Relaxed structures: Sr2ScNbO6

In Sr2ScNbO6, every Nb atom was replaced by Ta or Bi. Each began in the structure of Sr2ScNbO6, and the atoms and the lattice relaxed within its symmetry.

Sr2ScTaO6 (P4/mmm), unstable to distortion according to a learned potential, relaxed in PBEsol (GPAW):
{"group": "P4/mmm", "cell": {"a": 4.027, "c": 8.135}, "sites": [["O", "2e", 0, 0.5, 0.5], ["O", "2f", 0, 0.5, 0], ["O", "2h", 0.5, 0.5, 0.239], ["Sc", "1d", 0.5, 0.5, 0.5], ["Sr", "2g", 0, 0, 0.2805], ["Ta", "1c", 0.5, 0.5, 0]]}

Sr2ScBiO6 (P4/mmm), unstable to distortion according to a learned potential, relaxed in PBEsol (GPAW):
{"group": "P4/mmm", "cell": {"a": 4.132, "c": 8.227}, "sites": [["Bi", "1c", 0.5, 0.5, 0], ["O", "2e", 0, 0.5, 0.5], ["O", "2f", 0, 0.5, 0], ["O", "2h", 0.5, 0.5, 0.2469], ["Sc", "1d", 0.5, 0.5, 0.5], ["Sr", "2g", 0, 0, 0.2845]]}

Sr2ScBiO6 (P4/mmm), held on the lattice of Sr2ScNbO6, relaxed in PBEsol (GPAW):
{"group": "P4/mmm", "cell": {"a": 4.027, "c": 8.095}, "sites": [["Bi", "1c", 0.5, 0.5, 0], ["O", "2e", 0, 0.5, 0.5], ["O", "2f", 0, 0.5, 0], ["O", "2h", 0.5, 0.5, 0.2472], ["Sc", "1d", 0.5, 0.5, 0.5], ["Sr", "2g", 0, 0, 0.2841]]}
